Relaxed structures: GaAlAs2

In GaAlAs2, every Al atom was replaced by B or In. Each began in the structure of GaAlAs2, and the atoms and the lattice relaxed within its symmetry.

GaAlAs2 (Pmc21), relaxed in HSE06 (VASP):
{"group": "Pmc2_1", "cell": {"a": 4.007, "b": 6.935, "c": 6.586}, "sites": [["Al", "2b", 0.5, 0.1669, 0.9996], ["As", "2a", 0, 0.3329, 0.1241], ["As", "2b", 0.5, 0.1663, 0.6254], ["Ga", "2a", 0, 0.3332, 0.4989]]}

GaAlAs2 (Pmc21), relaxed in vdW-DF3-opt2 (Quantum ESPRESSO):
{"group": "Pmc2_1", "cell": {"a": 4.025, "b": 6.96, "c": 6.631}, "sites": [["Al", "2b", 0.5, 0.1672, 0.9992], ["As", "2a", 0, 0.3327, 0.1244], ["As", "2b", 0.5, 0.1661, 0.6258], ["Ga", "2a", 0, 0.3334, 0.4986]]}

GaAlAs2 (Pmc21), relaxed in HSE12s (VASP):
{"group": "Pmc2_1", "cell": {"a": 3.996, "b": 6.915, "c": 6.574}, "sites": [["Al", "2b", 0.5, 0.1669, 0.9994], ["As", "2a", 0, 0.3326, 0.1243], ["As", "2b", 0.5, 0.1664, 0.6255], ["Ga", "2a", 0, 0.3337, 0.4989]]}

GaBAs2 (Pmc21), relaxed in HSE06 (VASP):
{"group": "Pmc2_1", "cell": {"a": 3.635, "b": 6.449, "c": 6.077}, "sites": [["As", "2a", 0, 0.303, 0.0988], ["As", "2b", 0.5, 0.138, 0.6518], ["B", "2b", 0.5, 0.1509, 0.9994], ["Ga", "2a", 0, 0.3303, 0.4979]]}

GaBAs2 (Pmc21), relaxed in PBEsol (VASP):
{"group": "Pmc2_1", "cell": {"a": 3.632, "b": 6.441, "c": 6.071}, "sites": [["As", "2a", 0, 0.3028, 0.0988], ["As", "2b", 0.5, 0.1383, 0.652], ["B", "2b", 0.5, 0.1509, 0.9995], ["Ga", "2a", 0, 0.3309, 0.4977]]}

GaBAs2 (Pmc21), relaxed in r2SCAN (VASP):
{"group": "Pmc2_1", "cell": {"a": 3.645, "b": 6.452, "c": 6.088}, "sites": [["As", "2a", 0, 0.3039, 0.0999], ["As", "2b", 0.5, 0.139, 0.6511], ["B", "2b", 0.5, 0.1509, 0.9993], ["Ga", "2a", 0, 0.3305, 0.4978]]}

GaBAs2 (Pmc21), relaxed in vdW-DF3-opt2 (Quantum ESPRESSO):
{"group": "Pmc2_1", "cell": {"a": 3.658, "b": 6.482, "c": 6.117}, "sites": [["As", "2a", 0, 0.3032, 0.099], ["As", "2b", 0.5, 0.1384, 0.652], ["B", "2b", 0.5, 0.1506, 0.9995], ["Ga", "2a", 0, 0.3304, 0.4975]]}

GaInAs2 (Pmc21), relaxed in vdW-DF3-opt2 (Quantum ESPRESSO):
{"group": "Pmc2_1", "cell": {"a": 4.162, "b": 7.25, "c": 6.889}, "sites": [["As", "2a", 0, 0.3478, 0.1391], ["As", "2b", 0.5, 0.1791, 0.6116], ["Ga", "2a", 0, 0.3383, 0.5001], ["In", "2b", 0.5, 0.1707, 0.9972]]}

GaInAs2 (Pmc21), relaxed in HSE12s (VASP):
{"group": "Pmc2_1", "cell": {"a": 4.14, "b": 7.206, "c": 6.827}, "sites": [["As", "2a", 0, 0.3474, 0.1381], ["As", "2b", 0.5, 0.1791, 0.6117], ["Ga", "2a", 0, 0.3381, 0.5], ["In", "2b", 0.5, 0.1706, 0.9982]]}
